Crystal record: CsAgF2 (R-3m)

The starting structure is that of CsF (Fm-3m), with half of the Cs replaced by Ag in one ordered arrangement.

Structure relaxed by PBE in the program GPAW. Also run on that structure: the hybrid PBE0 (VASP) and r2SCAN+D3(BJ) (VASP). Relaxed separately: the machine-learned potential PET-MAD-S 1.6.

Computing times, on virtual CPUs of a shared server
Method | k-points | One run
PBE (GPAW) | 8×8×8 | 2.5 min on 2 CPUs
r2SCAN+D3(BJ) (VASP) | 8×8×8 | not given
PBE0 (VASP) | 5×5×5 | not given
PET-MAD-S 1.6 | n/a | under 1 s on 1 CPU
One run is the wall time to compute the 4-atom cell from scratch, at fixed geometry with those k-points, plus any analysis of its bands, orbitals and charges, which differs between methods.

A machine-learned potential finds that this structure, once disturbed, distorts and gains at least 100 meV per atom.

The crystal is trigonal (R-3m). Its primitive cell in extended XYZ format, in Å:
4
Lattice="1.9868 3.4413 0 -1.9868 3.4413 0 0 -2.2942 6.1101" pbc="T T T"
F 0 4.588 1.183
F 0 0 4.927
Ag 0 0 0
Cs 0 2.294 3.055

Cs has 6 F at 2.96 Å; Ag has 6 F at 2.58 Å.

Property | Method and value
Band gap (eV) | PBE gives 1.96, PBE0 gives 4.62, r2SCAN+D3(BJ) gives 2.44
Formation energy (eV/atom) | PBE gives −1.719, PET-MAD-S 1.6 gives −1.943
Volume per atom (Å³) | PBE gives 20.89, PET-MAD-S 1.6 gives 19.57
Bulk modulus (GPa) | PET-MAD-S 1.6 gives 45
Harmonic-mean electron mass (m_e) | PBE gives 0.472, r2SCAN+D3(BJ) gives 0.485

In PBE the gap is indirect; the valence edge is mainly Ag d and F p.

At 0 K, PET-MAD-S 1.6 finds no imaginary vibration in a supercell of 32 atoms.